Crystal record: Ti3WN2 (Imm2)

This crystal was built from Ti3MoN2 (Imm2; itself made from Ti2N by substitution) by replacing Mo by W.

Structure relaxed by r2SCAN in our DFT code. Relaxed separately: PBEsol (our DFT code).

Computing times, on virtual CPUs of a shared AMD EPYC server
Method | k-points | One run
r2SCAN (our DFT code) | 11×11×11 | 96 s on 1 CPU
PBEsol (our DFT code) | 11×11×11 | 62 s on 1 CPU
mBEEF (VASP) | 11×11×11 | not given
revTPSS (VASP) | 11×11×11 | not given
HSE06 (our DFT code) | 9×9×9 | 98 s on 6 CPUs
One run is the wall time to compute the 6-atom cell from scratch, at fixed geometry with those k-points, plus any analysis of its bands, orbitals and charges, which differs between methods.

The plasma energy is the unscreened one, from the bands' slopes on the Fermi surface, which was sampled on a fine grid of its own, and not on the k-mesh. It is not the plasmon's energy, which is shifted by transitions between bands. Among metals that have been measured, Drude fits to optical data mostly come within 10% of such values for simple and noble metals. They are up to about 40% lower for transition metals and their compounds, and lower still for strongly correlated ones. The mean over directions is a root mean square. Spin-orbit coupling can matter with W: in tests on metals with 5d elements, it lowered the plasma energy by 5% typically and 17% at most. The resistivity is only the part that phonons cause in a perfect, ordered crystal, by the Boltzmann equation with harmonic phonons and no thermal expansion. In tests, half of 74 compounds measured 1.1 to 2 times r2SCAN's value, or 1.2 to 2.1 times PBEsol's, in part from their defects. A quarter measured more, carbides often several times as much, and a few about a third less than was computed. Spin-orbit coupling is left out, and can matter with W: in tests with Ta, W, Re, Ir and Pt, leaving it out put the resistivity 4 to 36% low. With a mean free path under about 3 nm a real metal's resistivity begins to saturate. That is left out, and may be why PBEsol puts titanium's and vanadium's about 25% high. Vanadium's is 60% high in r2SCAN, which makes its coupling too strong. The mean over directions is the inverse of the mean conductivity, and is near a polycrystal's value.

The crystal is orthorhombic (Imm2). Its primitive cell in extended XYZ format, in Å:
6
Lattice="-2.1169 2.0503 4.2908 2.1169 -2.0503 4.2908 2.1169 2.0503 -4.2908" pbc="T T T"
N 0 2.05 2.178
N 0 0 8.531
Ti 0 2.05 0.116
Ti 0 0 6.543
Ti 0 2.05 4.235
W 0 0 1.997

Property | Method and value
Formation energy (eV/atom) | r2SCAN gives −1.130, PBEsol gives −1.166
Volume per atom (Å³) | r2SCAN gives 12.42, PBEsol gives 12.16
Resistivity from phonons at 300 K (mean over directions), in μΩ cm | r2SCAN gives 76.5, PBEsol gives 64.0
Drude plasma energy (mean over directions), in eV | r2SCAN gives 3.17, PBEsol gives 3.11

It has no band gap in r2SCAN, and the states at the Fermi level are mainly Ti d. It has none in HSE06 either.

At 0 K, r2SCAN finds no imaginary vibration in a supercell of 384 atoms.